Relaxed structures: Mn3FePd4

Biaxial strain was applied to Mn3FePd4 in the (001) plane. Positive strain is tensile. Indices refer to the conventional cell of the ordered crystal (P2/m). On the tetragonal axes of the simpler crystal in which Mn and Fe aren't told apart, (001) is of the type {101}. The atoms and the rest of the lattice relaxed, so that the only stress is the imposed one.

Mn3FePd4 (P2/m), -1% biaxial strain in the (001) plane, spin-polarized, relaxed in PBEsol (VASP):
{"group": "P2/m", "cell": {"a": 4.454, "b": 2.816, "c": 9.043, "beta": 101.82}, "sites": [["Fe", "1c", 0, 0, 0.5], ["Mn", "1a", 0, 0, 0], ["Mn", "2m", 0.4673, 0, 0.7453], ["Pd", "1e", 0.5, 0.5, 0], ["Pd", "1h", 0.5, 0.5, 0.5], ["Pd", "2n", 0.0273, 0.5, 0.2502]]}

Mn3FePd4 (P2/m), -0.5% biaxial strain in the (001) plane, spin-polarized, relaxed in PBEsol (VASP):
{"group": "P2/m", "cell": {"a": 4.477, "b": 2.83, "c": 9.011, "beta": 101.86}, "sites": [["Fe", "1c", 0, 0, 0.5], ["Mn", "1a", 0, 0, 0], ["Mn", "2m", 0.4661, 0, 0.7452], ["Pd", "1e", 0.5, 0.5, 0], ["Pd", "1h", 0.5, 0.5, 0.5], ["Pd", "2n", 0.0283, 0.5, 0.2503]]}

Mn3FePd4 (P2/m), +0.5% biaxial strain in the (001) plane, spin-polarized, relaxed in PBEsol (VASP):
{"group": "P2/m", "cell": {"a": 4.522, "b": 2.858, "c": 8.948, "beta": 101.95}, "sites": [["Fe", "1c", 0, 0, 0.5], ["Mn", "1a", 0, 0, 0], ["Mn", "2m", 0.4643, 0, 0.745], ["Pd", "1e", 0.5, 0.5, 0], ["Pd", "1h", 0.5, 0.5, 0.5], ["Pd", "2n", 0.0294, 0.5, 0.2504]]}

Mn3FePd4 (P2/m), +1% biaxial strain in the (001) plane, spin-polarized, relaxed in PBEsol (VASP):
{"group": "P2/m", "cell": {"a": 4.545, "b": 2.872, "c": 8.917, "beta": 102.02}, "sites": [["Fe", "1c", 0, 0, 0.5], ["Mn", "1a", 0, 0, 0], ["Mn", "2m", 0.4634, 0, 0.7449], ["Pd", "1e", 0.5, 0.5, 0], ["Pd", "1h", 0.5, 0.5, 0.5], ["Pd", "2n", 0.03, 0.5, 0.2505]]}

Mn3FePd4 (P2/m), +1% biaxial strain in the (001) plane, other dimensions held, spin-polarized, relaxed in PBEsol (VASP):
{"group": "P2/m", "cell": {"a": 4.544, "b": 2.872, "c": 8.983, "beta": 102.0}, "sites": [["Fe", "1c", 0, 0, 0.5], ["Mn", "1a", 0, 0, 0], ["Mn", "2m", 0.4656, 0, 0.7451], ["Pd", "1e", 0.5, 0.5, 0], ["Pd", "1h", 0.5, 0.5, 0.5], ["Pd", "2n", 0.0283, 0.5, 0.2507]]}
